Computed properties of TiPt2Se6 (P-3m1)

The starting structure is that of PtSe2 (P-3m1), with 1/3 of the Pt replaced by Ti in one ordered arrangement.

How was it computed?
PBE+D3(BJ): plane-wave DFT (VASP), gave the structure

Computing times, on virtual CPUs of a shared server
Method | k-points | One run
PBE+D3(BJ) (VASP) | 11×11×2 | 3.3 min on 1 CPU
One run is the wall time to compute the 9-atom cell from scratch, at fixed geometry with those k-points, plus any analysis of its bands, orbitals and charges, which differs between methods.

The density of states is a broadened average over interpolated bands, and can be 20% or more from the value at the Fermi level itself. The k-mesh alone can make changes of about 3% in the density of states, so its trend here is hardly resolved.

Where are the atoms?
The crystal is trigonal (P-3m1). Its primitive cell in extended XYZ format, in Å:
9
Lattice="3.1936 0 -1.8438 -3.1936 0 -1.8438 0 15.6578 0" pbc="T T T"
Ti 0 0 0
Se -1.065 4.012 -1.844
Se 1.065 1.473 -1.844
Se -1.065 8.998 -1.844
Se 1.065 6.66 -1.844
Se -1.065 14.185 -1.844
Se 1.065 11.646 -1.844
Pt 0 5.343 0
Pt 0 10.315 0

What does the calculation predict?
Property | PBE+D3(BJ)
Formation energy (eV/atom) | −0.606
Volume per atom (Å³) | 20.49
Density of states at E_F (states/eV per atom) | 0.28

It has no band gap in PBE+D3(BJ), and the states at the Fermi level are mainly Ti d and Se p. The tight-binding model GFN1-xTB disagrees on the density of states at E_F, giving 0.89 states/eV per atom.